Tetragonal Ba4VRuO8 from first principles

The starting structure is that of Sr4RuMnO8 (P4/mmm), with Mn replaced by V, and Sr replaced by Ba.

VASP relaxed the atoms and the lattice in PBE+U, with PBE PAW potentials (O, V_pv, Ru_pv, Ba_sv_GW), a 520 eV cutoff, Gaussian smearing of 0.05 eV, U = 3.25 eV on V d and 4×4×2 k-points along the computed cell's own vectors. r2SCAN was run once at that geometry, with no U, from the same starting spins. The spins are collinear and spin–orbit coupling is left out, so no moment has an orbital part. An atom's moment is the part within a sphere round it, so the atoms' moments needn't add up to the cell's. In a test, such moments on V to Ni lay typically 0.2 to 0.4 μB from measured ordered moments. In a test, a search of spin orders like the one below ended with antiparallel spins for three in four known antiferromagnets, and with parallel ones for seven in eight ferromagnets.

Computing times, on virtual CPUs of a shared Intel Xeon server
Method | k-points | Work | Runs | Total CPU time
PBE+U (VASP) | 4×4×2 | 1 cell of 28 atoms, relaxed | 10 | 15 h
r2SCAN (VASP) | 4×4×2 | 1 cell of 28 atoms, fixed geometry | 1 | 4.5 h
A total includes any relaxation, mostly from another method's geometry, and further runs for band edges, spin states, other properties or references, whose cells and meshes can differ.

In a metal, r2SCAN tends to overstate moments. The PBE+U formation energy is against the pure elements, each relaxed by the same method but with no U on V. It includes the fitted corrections of Wang et al. (2021) that the Materials Project uses: −0.687 eV for each O and −1.700 eV for each V. In a test on known compounds, such values lay typically 0.05 eV per atom from measured enthalpies, and over 0.18 in one case of ten. It doesn't show whether the crystal is stable against other compounds.

The crystal is tetragonal (P4/mmm). Its 28-atom cell in fractional coordinates:
a, b, c = 5.709, 5.709, 13.306 Å; α, β, γ = 90°, 90°, 90°
O 0.75 0.75 0.5
O 0.75 0.25 0
O 0.75 0.75 0
O 0.75 0.25 0.5
O 0.5 0 0.655
O 0 0 0.1452
O 0 0 0.8548
O 0.5 0 0.345
O 0.25 0.25 0.5
O 0.25 0.75 0
O 0.25 0.25 0
O 0.25 0.75 0.5
O 0 0.5 0.655
O 0.5 0.5 0.1452
O 0.5 0.5 0.8548
O 0 0.5 0.345
V 0 0 0
V 0.5 0.5 0
Ru 0.5 0 0.5
Ru 0 0.5 0.5
Ba 0.5 0 0.8603
Ba 0 0 0.3542
Ba 0 0 0.6458
Ba 0.5 0 0.1397
Ba 0 0.5 0.8603
Ba 0.5 0.5 0.3542
Ba 0.5 0.5 0.6458
Ba 0 0.5 0.1397

Spin moments in μB, in the same order of atoms:
PBE+U: 0.00 0.00 0.00 0.00 0.05 −0.03 −0.03 0.05 0.00 0.00 0.00 0.00 −0.05 0.03 0.03 −0.05 0.98 −0.98 0.64 −0.64 0.00 0.00 0.00 0.00 0.00 0.00 0.00 0.00
r2SCAN: 0.00 0.00 0.00 0.00 0.07 −0.04 −0.04 0.07 0.00 0.00 0.00 0.00 −0.07 0.04 0.04 −0.07 0.91 −0.91 1.01 −1.01 0.00 0.00 0.00 0.00 0.00 0.00 0.00 0.00

Net spin moment of the 28-atom cell: PBE+U gives 0.00 μB, r2SCAN gives 0.00 μB
Formation energy: PBE+U gives −2.707 eV/atom
Volume: PBE+U gives 15.49 Å³ per atom

In PBE+U the state given has antiparallel spins that cancel, and no gap or one of under 0.1 eV. Its spins started with sizes of 3 μB on V and 2 μB on Ru. The cell was doubled to hold this order. The crystal was first relaxed from a start with parallel spins, and two other patterns of signs were then tried at that geometry. The lower lay 10 meV per atom of Ru or V below the first state, so it was relaxed in its turn and is the one given. The first had parallel spins, with a net moment of 5.80 μB for this cell. So small a difference leaves the true order open. The relaxation kept the symmetry of the atoms and their starting spins. Any distortions of under 0.02 Å were then averaged out.